Relaxed structures: Ga5AlSb6

In Ga5AlSb6, every Ga atom was replaced by B or In. Each began in the structure of Ga5AlSb6, and the atoms and the lattice relaxed within its symmetry.

In5AlSb6 (P3m1), relaxed in PBEsol:
{"group": "P3m1", "cell": {"a": 4.569, "c": 22.368}, "sites": [["Al", "1b", "1/3", "2/3", 0.1671], ["In", "1a", 0, 0, 0.0048], ["In", "1a", 0, 0, 0.4974], ["In", "1b", "1/3", "2/3", 0.6666], ["In", "1c", "2/3", "1/3", 0.3281], ["In", "1c", "2/3", "1/3", 0.8358], ["Sb", "1a", 0, 0, 0.3715], ["Sb", "1a", 0, 0, 0.8789], ["Sb", "1b", "1/3", "2/3", 0.048], ["Sb", "1b", "1/3", "2/3", 0.5406], ["Sb", "1c", "2/3", "1/3", 0.2015], ["Sb", "1c", "2/3", "1/3", 0.7098]]}

In5AlSb6 (P3m1), held on the lattice of Ga5AlSb6, relaxed in PBEsol:
{"group": "P3m1", "cell": {"a": 4.33, "c": 21.167}, "sites": [["Al", "1b", "1/3", "2/3", 0.169], ["In", "1a", 0, 0, 0.0054], ["In", "1a", 0, 0, 0.4967], ["In", "1b", "1/3", "2/3", 0.6663], ["In", "1c", "2/3", "1/3", 0.3268], ["In", "1c", "2/3", "1/3", 0.836], ["Sb", "1a", 0, 0, 0.3707], ["Sb", "1a", 0, 0, 0.8795], ["Sb", "1b", "1/3", "2/3", 0.0493], ["Sb", "1b", "1/3", "2/3", 0.5403], ["Sb", "1c", "2/3", "1/3", 0.1999], ["Sb", "1c", "2/3", "1/3", 0.71]]}
